Relaxed structures: AuBr

Shear strain was applied to AuBr between [001] and [100]. The strain is the decrease of the right angle between them, in hundredths of a radian. Only the atoms relaxed in the strained cells.

AuBr (I41/amd), relaxed in PBE+D3(BJ) (Quantum ESPRESSO):
{"group": "I4_1/amd", "origin": 2, "cell": {"a": 7.008, "c": 9.088}, "sites": [["Au", "8d", 0, 0, 0.5], ["Br", "8e", 0, 0.25, 0.0634]]}

AuBr (I41/amd), relaxed in r2SCAN+D3(BJ) (VASP):
{"group": "I4_1/amd", "origin": 2, "cell": {"a": 6.997, "c": 9.131}, "sites": [["Au", "8d", 0, 0, 0.5], ["Br", "8e", 0, 0.25, 0.0666]]}

AuBr (I41/amd), +1.2% shear strain between [001] and [100], relaxed in PBE+D3(BJ) (Quantum ESPRESSO):
{"group": "C2/m", "cell": {"a": 11.409, "b": 7.008, "c": 7.008, "beta": 127.21}, "sites": [["Au", "2a", 0, 0, 0], ["Au", "2c", 0, 0, 0.5], ["Au", "4f", 0.25, 0.25, 0.5], ["Br", "4i", 0.0634, 0.5, 0.3125], ["Br", "4i", 0.1866, 0, 0.934]]}

AuBr (I41/amd), +1.2% shear strain between [001] and [100], relaxed in r2SCAN+D3(BJ) (VASP):
{"group": "C2/m", "cell": {"a": 11.438, "b": 6.996, "c": 6.997, "beta": 127.02}, "sites": [["Au", "2a", 0, 0, 0], ["Au", "2c", 0, 0, 0.5], ["Au", "4f", 0.25, 0.25, 0.5], ["Br", "4i", 0.0666, 0.5, 0.3156], ["Br", "4i", 0.1835, 0, 0.9309]]}

AuBr (I41/amd), +2.4% shear strain between [001] and [100], relaxed in PBE+D3(BJ) (Quantum ESPRESSO):
{"group": "C2/m", "cell": {"a": 11.343, "b": 7.008, "c": 7.009, "beta": 126.77}, "sites": [["Au", "2a", 0, 0, 0], ["Au", "2c", 0, 0, 0.5], ["Au", "4f", 0.25, 0.25, 0.5], ["Br", "4i", 0.0634, 0.5, 0.3116], ["Br", "4i", 0.1866, 0, 0.9314]]}

AuBr (I41/amd), +2.4% shear strain between [001] and [100], relaxed in r2SCAN+D3(BJ) (VASP):
{"group": "C2/m", "cell": {"a": 11.371, "b": 6.996, "c": 6.997, "beta": 126.59}, "sites": [["Au", "2a", 0, 0, 0], ["Au", "2c", 0, 0, 0.5], ["Au", "4f", 0.25, 0.25, 0.5], ["Br", "4i", 0.0666, 0.5, 0.3147], ["Br", "4i", 0.1835, 0, 0.9283]]}

AuBr (I41/amd), +3.6% shear strain between [001] and [100], relaxed in PBE+D3(BJ) (Quantum ESPRESSO):
{"group": "C2/m", "cell": {"a": 11.276, "b": 7.008, "c": 7.009, "beta": 126.34}, "sites": [["Au", "2a", 0, 0, 0], ["Au", "2c", 0, 0, 0.5], ["Au", "4f", 0.25, 0.25, 0.5], ["Br", "4i", 0.0634, 0.5, 0.3108], ["Br", "4i", 0.1867, 0, 0.9288]]}

AuBr (I41/amd), +3.6% shear strain between [001] and [100], relaxed in r2SCAN+D3(BJ) (VASP):
{"group": "C2/m", "cell": {"a": 11.304, "b": 6.996, "c": 6.998, "beta": 126.15}, "sites": [["Au", "2a", 0, 0, 0], ["Au", "2c", 0, 0, 0.5], ["Au", "4f", 0.25, 0.25, 0.5], ["Br", "4i", 0.0666, 0.5, 0.3138], ["Br", "4i", 0.1835, 0, 0.9257]]}
